Relaxed structures: GeBiSbTe4

In GeBiSbTe4, one Ge atom in 4 was replaced by Al or Ga. All runs used one cell of 28 atoms, in which the atoms and the lattice relaxed.

Al substituting for Ge in GeBiSbTe4 (R3m), 1 in 4, relaxed in rev-vdW-DF2 (VASP):
{"group": "R3m", "cell": {"a": 8.61, "c": 41.349}, "sites": [["Al", "3a", 0, 0, 0.5688], ["Bi", "3a", 0, 0, 0.9958], ["Bi", "9b", 0.1668, 0.3336, 0.3307], ["Ge", "9b", 0.0018, 0.5009, 0.5695], ["Sb", "3a", 0, 0, 0.4282], ["Sb", "9b", 0.1669, 0.3339, 0.7629], ["Te", "3a", 0, 0, 0.1375], ["Te", "3a", 0, 0, 0.2864], ["Te", "3a", 0, 0, 0.7135], ["Te", "3a", 0, 0, 0.8681], ["Te", "9b", 0.0009, 0.5004, 0.1369], ["Te", "9b", 0.0019, 0.501, 0.7127], ["Te", "9b", 0.0086, 0.5043, 0.285], ["Te", "9b", 0.1693, 0.3386, 0.2029]]}

Ga substituting for Ge in GeBiSbTe4 (R3m), 1 in 4, relaxed in rev-vdW-DF2 (VASP):
{"group": "R3m", "cell": {"a": 8.604, "c": 41.47}, "sites": [["Bi", "3a", 0, 0, 0.5043], ["Bi", "9b", 0.0002, 0.5001, 0.5024], ["Ga", "3a", 0, 0, 0.932], ["Ge", "9b", 0.0013, 0.5006, 0.9312], ["Sb", "3a", 0, 0, 0.0717], ["Sb", "9b", 0.0009, 0.5004, 0.0702], ["Te", "3a", 0, 0, 0.2135], ["Te", "3a", 0, 0, 0.3619], ["Te", "3a", 0, 0, 0.632], ["Te", "3a", 0, 0, 0.7863], ["Te", "9b", 0.1671, 0.3341, 0.6963], ["Te", "9b", 0.1671, 0.3342, 0.1201], ["Te", "9b", 0.168, 0.336, 0.9651], ["Te", "9b", 0.1686, 0.3373, 0.5474]]}
